Relaxed structures: WO2Br2

A uniaxial stress strained WO2Br2 along [100]. Positive strain is tensile. Indices refer to the conventional cell of the ordered crystal (Pmma). The atoms and the rest of the lattice relaxed, so that the only stress is the imposed one.

WO2Br2 (Pmma), -1% uniaxial strain along [100], relaxed in rev-vdW-DF2 (VASP):
{"group": "Pmma", "cell": {"a": 7.469, "b": 8.544, "c": 3.897}, "sites": [["Br", "4k", 0.25, 0.289, 0.9912], ["O", "2a", 0, 0, 0], ["O", "2e", 0.25, 0, 0.4765], ["W", "2e", 0.25, 0, 0.9328]]}

WO2Br2 (Pmma), -0.5% uniaxial strain along [100], relaxed in rev-vdW-DF2 (VASP):
{"group": "Pmma", "cell": {"a": 7.506, "b": 8.548, "c": 3.887}, "sites": [["Br", "4k", 0.25, 0.2889, 0.9959], ["O", "2a", 0, 0, 0], ["O", "2e", 0.25, 0, 0.4799], ["W", "2e", 0.25, 0, 0.9385]]}

WO2Br2 (Pmma), +0.5% uniaxial strain along [100], relaxed in rev-vdW-DF2 (VASP):
{"group": "Pmma", "cell": {"a": 7.582, "b": 8.548, "c": 3.869}, "sites": [["Br", "4k", 0.25, 0.2888, 0.0042], ["O", "2a", 0, 0, 0], ["O", "2e", 0.25, 0, 0.4864], ["W", "2e", 0.25, 0, 0.949]]}

WO2Br2 (Pmma), +1% uniaxial strain along [100], relaxed in rev-vdW-DF2 (VASP):
{"group": "Pmma", "cell": {"a": 7.62, "b": 8.55, "c": 3.862}, "sites": [["Br", "4k", 0.25, 0.2888, 0.0076], ["O", "2a", 0, 0, 0], ["O", "2e", 0.25, 0, 0.4892], ["W", "2e", 0.25, 0, 0.9537]]}

WO2Br2 (Pmma), +1% uniaxial strain along [100], other dimensions held, relaxed in rev-vdW-DF2 (VASP):
{"group": "Pmma", "cell": {"a": 7.62, "b": 8.547, "c": 3.878}, "sites": [["Br", "4k", 0.25, 0.2886, 0.0093], ["O", "2a", 0, 0, 0], ["O", "2e", 0.25, 0, 0.4899], ["W", "2e", 0.25, 0, 0.9515]]}
